Relaxed structures: TaNi3Cu3Ga

A uniaxial stress strained TaNi3Cu3Ga along [100]. Positive strain is tensile. Indices refer to the conventional cell of the ordered crystal (Pmmm). On the tetragonal axes of the simpler crystal in which Ni and Cu aren't told apart, [100] is of the type <100>. The atoms and the rest of the lattice relaxed, so that the only stress is the imposed one.

TaNi3Cu3Ga (Pmmm), -0.8% uniaxial strain along [100], relaxed in PBEsol (Quantum ESPRESSO) (doubtful):
{"group": "Pmmm", "cell": {"a": 3.648, "b": 3.849, "c": 6.836}, "sites": [["Cu", "1h", 0.5, 0.5, 0.5], ["Cu", "2r", 0, 0.5, 0.2426], ["Ga", "1a", 0, 0, 0], ["Ni", "1f", 0.5, 0.5, 0], ["Ni", "2s", 0.5, 0, 0.2455], ["Ta", "1c", 0, 0, 0.5]]}

TaNi3Cu3Ga (Pmmm), -1.6% uniaxial strain along [100], relaxed in PBEsol (Quantum ESPRESSO) (doubtful):
{"group": "Pmmm", "cell": {"a": 3.619, "b": 3.846, "c": 6.891}, "sites": [["Cu", "1h", 0.5, 0.5, 0.5], ["Cu", "2r", 0, 0.5, 0.243], ["Ga", "1a", 0, 0, 0], ["Ni", "1f", 0.5, 0.5, 0], ["Ni", "2s", 0.5, 0, 0.2455], ["Ta", "1c", 0, 0, 0.5]]}

TaNi3Cu3Ga (Pmmm), -2.4% uniaxial strain along [100], relaxed in PBEsol (Quantum ESPRESSO) (doubtful):
{"group": "Pmmm", "cell": {"a": 3.589, "b": 3.849, "c": 6.938}, "sites": [["Cu", "1h", 0.5, 0.5, 0.5], ["Cu", "2r", 0, 0.5, 0.2434], ["Ga", "1a", 0, 0, 0], ["Ni", "1f", 0.5, 0.5, 0], ["Ni", "2s", 0.5, 0, 0.2455], ["Ta", "1c", 0, 0, 0.5]]}

TaNi3Cu3Ga (Pmmm), -2.4% uniaxial strain along [100], other dimensions held, relaxed in PBEsol (Quantum ESPRESSO) (doubtful):
{"group": "Pmmm", "cell": {"a": 3.589, "b": 3.852, "c": 6.781}, "sites": [["Cu", "1h", 0.5, 0.5, 0.5], ["Cu", "2r", 0, 0.5, 0.243], ["Ga", "1a", 0, 0, 0], ["Ni", "1f", 0.5, 0.5, 0], ["Ni", "2s", 0.5, 0, 0.2441], ["Ta", "1c", 0, 0, 0.5]]}
